Relaxed structures: Sb4As2SeS2

The Se and S atoms of Sb4As2SeS2 were arranged in different patterns on the sites that they share. All patterns used one cell of 18 atoms with 6 of these sites, and the atoms and the lattice relaxed.

Sb4As2SeS2 (P-1), C2/m order, relaxed in PBEsol (VASP):
{"group": "P-1", "cell": {"a": 3.93, "b": 6.937, "c": 9.202, "alpha": 75.89, "beta": 77.71, "gamma": 73.55}, "sites": [["As", "2i", 0.4096, 0.7699, 0.4109], ["S", "2i", 0.2042, 0.4097, 0.1821], ["Sb", "2i", 0.1847, 0.9513, 0.6802], ["Sb", "2i", 0.3931, 0.3242, 0.8895], ["Se", "1a", 0, 0, 0]]}

Sb4As2SeS2 (P1), Cm order, relaxed in PBEsol (VASP):
18
Lattice="-6.7519 1.9664 -0.517 0.0008 7.8685 0.0003 -1.2347 -1.9675 -8.7283" pbc="T T T"
S -1.305 1.965 -8.621
S -1.305 5.9 -8.621
Sb -3.339 -0.001 -7.957
Sb -3.339 3.934 -7.957
S -4.904 1.966 -7.278
S -4.904 5.9 -7.278
Sb -7.242 3.931 -6.595
Sb -7.241 7.865 -6.595
As -2.152 -0.002 -5.231
As -2.152 3.932 -5.231
As -5.61 3.937 -3.977
As -5.61 7.871 -3.977
Sb -0.648 0.003 -2.89
Sb -0.648 3.938 -2.889
Se -3.059 1.966 -1.878
Se -3.059 5.9 -1.878
Sb -4.919 3.933 -1.282
Sb -4.918 7.868 -1.281
